Relaxed structures: NbTaC2

Films of NbTaC2 with (110) faces were cut to different thicknesses. Each has the bulk's composition, and bare surfaces. Indices refer to the conventional cell of the ordered crystal (P4/mmm). On the cubic axes of the simpler crystal in which Nb and Ta aren't told apart, (110) is of the type {100}. The in-plane lattice was held at the bulk's, and all atoms relaxed.

The (110) surface of NbTaC2 (P4/mmm), 4.5 Å film, relaxed in PBE (GPAW):
8
Lattice="4.4645 0 0 0 4.4825 0 0 0 15.2401" pbc="T T F"
C 0 0 6.503
C 2.232 2.241 6.479
Nb 2.232 0 6.602
Ta 0 2.241 6.605
Ta 0 0 8.635
Nb 2.232 2.241 8.638
C 0 2.241 8.737
C 2.232 0 8.761

The (110) surface of NbTaC2 (P4/mmm), 6.7 Å film, relaxed in PBE (GPAW):
12
Lattice="4.4645 0 0 0 4.4825 0 0 0 17.4803" pbc="T T F"
C 0 0 6.432
C 2.232 2.241 6.414
Nb 2.232 0 6.65
Ta 0 2.241 6.654
Ta 0 0 8.74
C 2.232 0 8.74
C 0 2.241 8.74
Nb 2.232 2.241 8.74
Nb 2.232 0 10.83
Ta 0 2.241 10.826
C 0 0 11.049
C 2.232 2.241 11.066

The (110) surface of NbTaC2 (P4/mmm), 9.0 Å film, relaxed in PBE (GPAW):
16
Lattice="4.4645 0 0 0 4.4825 0 0 0 19.7204" pbc="T T F"
C 0 0 6.464
C 2.232 2.241 6.453
Nb 2.232 0 6.64
Ta 0 2.241 6.644
C 2.232 0 8.691
C 0 2.241 8.702
Ta 0 0 8.805
Nb 2.232 2.241 8.805
Nb 2.232 0 10.915
Ta 0 2.241 10.916
C 0 0 11.019
C 2.232 2.241 11.029
Ta 0 0 13.076
Nb 2.232 2.241 13.081
C 2.232 0 13.267
C 0 2.241 13.256

The (110) surface of NbTaC2 (P4/mmm), 11.2 Å film, relaxed in PBE (GPAW):
20
Lattice="4.4645 0 0 0 4.4825 0 0 0 21.9605" pbc="T T F"
C 2.232 2.241 6.422
C 0 0 6.466
Nb 2.232 0 6.627
Ta 0 2.241 6.633
Ta 0 0 8.75
C 2.232 0 8.734
C 0 2.241 8.737
Nb 2.232 2.241 8.751
C 0 0 10.98
Nb 2.232 0 10.98
Ta 0 2.241 10.98
C 2.232 2.241 10.98
Ta 0 0 13.211
C 2.232 0 13.227
C 0 2.241 13.223
Nb 2.232 2.241 13.21
Nb 2.232 0 15.333
Ta 0 2.241 15.327
C 0 0 15.494
C 2.232 2.241 15.538
